Relaxed structures: Sc2PtGa

In Sc2PtGa, every Ga atom was replaced by Li, Zn or Pd. Each began in the structure of Sc2PtGa, and the atoms and the lattice relaxed within its symmetry.

Sc2PtGa (Fm-3m), unstable to distortion according to a learned potential, relaxed in PBE (VASP):
{"group": "Fm-3m", "cell": {"a": 6.673}, "sites": [["Ga", "4b", 0, 0, 0.5], ["Pt", "4a", 0, 0, 0], ["Sc", "8c", 0.25, 0.25, 0.25]]}

Sc2PtLi (Fm-3m), relaxed in PBE (VASP):
{"group": "Fm-3m", "cell": {"a": 6.61}, "sites": [["Li", "4b", 0, 0, 0.5], ["Pt", "4a", 0, 0, 0], ["Sc", "8c", 0.25, 0.25, 0.25]]}

Sc2PtZn (Fm-3m), relaxed in PBE (VASP):
{"group": "Fm-3m", "cell": {"a": 6.64}, "sites": [["Pt", "4a", 0, 0, 0], ["Sc", "8c", 0.25, 0.25, 0.25], ["Zn", "4b", 0, 0, 0.5]]}

Sc2PtPd (Fm-3m), relaxed in PBE (VASP):
{"group": "Fm-3m", "cell": {"a": 6.615}, "sites": [["Pd", "4b", 0, 0, 0.5], ["Pt", "4a", 0, 0, 0], ["Sc", "8c", 0.25, 0.25, 0.25]]}

Sc2PtLi (Fm-3m), held on the lattice of Sc2PtGa, relaxed in PBE (VASP):
{"group": "Fm-3m", "cell": {"a": 6.673}, "sites": [["Li", "4b", 0, 0, 0.5], ["Pt", "4a", 0, 0, 0], ["Sc", "8c", 0.25, 0.25, 0.25]]}
